Relaxed structures: Pb3Se2Te

In Pb3Se2Te, every Pb atom was replaced by Ge or Sn. Each began in the structure of Pb3Se2Te, and the atoms and the lattice relaxed within its symmetry.

Pb3Se2Te (P21/m), relaxed in r2SCAN:
{"group": "P2_1/m", "cell": {"a": 7.702, "b": 4.452, "c": 10.91, "beta": 90.05}, "sites": [["Pb", "2e", 0.075, 0.25, 0.3378], ["Pb", "2e", 0.2331, 0.75, 0.9942], ["Pb", "2e", 0.4082, 0.25, 0.657], ["Se", "2e", 0.0837, 0.25, 0.8257], ["Se", "2e", 0.2498, 0.75, 0.4943], ["Te", "2e", 0.4165, 0.25, 0.166]]}

Ge3Se2Te (P21/m), relaxed in r2SCAN (doubtful):
{"group": "P2_1/m", "cell": {"a": 7.209, "b": 3.996, "c": 10.501, "beta": 92.86}, "sites": [["Ge", "2e", 0.0513, 0.75, 0.6814], ["Ge", "2e", 0.2565, 0.25, 0.9708], ["Ge", "2e", 0.3898, 0.75, 0.3653], ["Se", "2e", 0.0758, 0.75, 0.1883], ["Se", "2e", 0.2627, 0.25, 0.4958], ["Te", "2e", 0.4182, 0.75, 0.8334]]}

Ge3Se2Te (P21/m), relaxed in PBEsol (doubtful: the cell's symmetry or starting geometry may have kept it from a lower structure):
{"group": "P2_1/m", "cell": {"a": 6.932, "b": 4.019, "c": 9.845, "beta": 90.03}, "sites": [["Ge", "2e", 0.0722, 0.25, 0.338], ["Ge", "2e", 0.2355, 0.75, 0.9948], ["Ge", "2e", 0.4056, 0.25, 0.6564], ["Se", "2e", 0.0845, 0.25, 0.824], ["Se", "2e", 0.2498, 0.75, 0.4937], ["Te", "2e", 0.4165, 0.25, 0.1665]]}

Sn3Se2Te (P21/m), relaxed in PBEsol:
{"group": "P2_1/m", "cell": {"a": 7.406, "b": 4.289, "c": 10.504, "beta": 90.09}, "sites": [["Se", "2e", 0.0838, 0.25, 0.8244], ["Se", "2e", 0.2506, 0.75, 0.4928], ["Sn", "2e", 0.0744, 0.25, 0.3382], ["Sn", "2e", 0.2317, 0.75, 0.9941], ["Sn", "2e", 0.4081, 0.25, 0.6564], ["Te", "2e", 0.4165, 0.25, 0.1658]]}

Sn3Se2Te (P21/m), held on the lattice of Pb3Se2Te, relaxed in r2SCAN:
{"group": "P2_1/m", "cell": {"a": 7.701, "b": 4.451, "c": 10.91, "beta": 90.05}, "sites": [["Se", "2e", 0.0905, 0.25, 0.8092], ["Se", "2e", 0.2417, 0.75, 0.508], ["Sn", "2e", 0.0498, 0.25, 0.3341], ["Sn", "2e", 0.2622, 0.75, 0.0005], ["Sn", "2e", 0.3788, 0.25, 0.6517], ["Te", "2e", 0.4185, 0.25, 0.161]]}

Sn3Se2Te (P21/m), held on the lattice of Pb3Se2Te, relaxed in PBEsol:
{"group": "P2_1/m", "cell": {"a": 7.601, "b": 4.394, "c": 10.769, "beta": 90.04}, "sites": [["Se", "2e", 0.0883, 0.25, 0.8191], ["Se", "2e", 0.2458, 0.75, 0.4988], ["Sn", "2e", 0.0627, 0.25, 0.3378], ["Sn", "2e", 0.246, 0.75, 0.9945], ["Sn", "2e", 0.3944, 0.25, 0.6558], ["Te", "2e", 0.4171, 0.25, 0.1647]]}
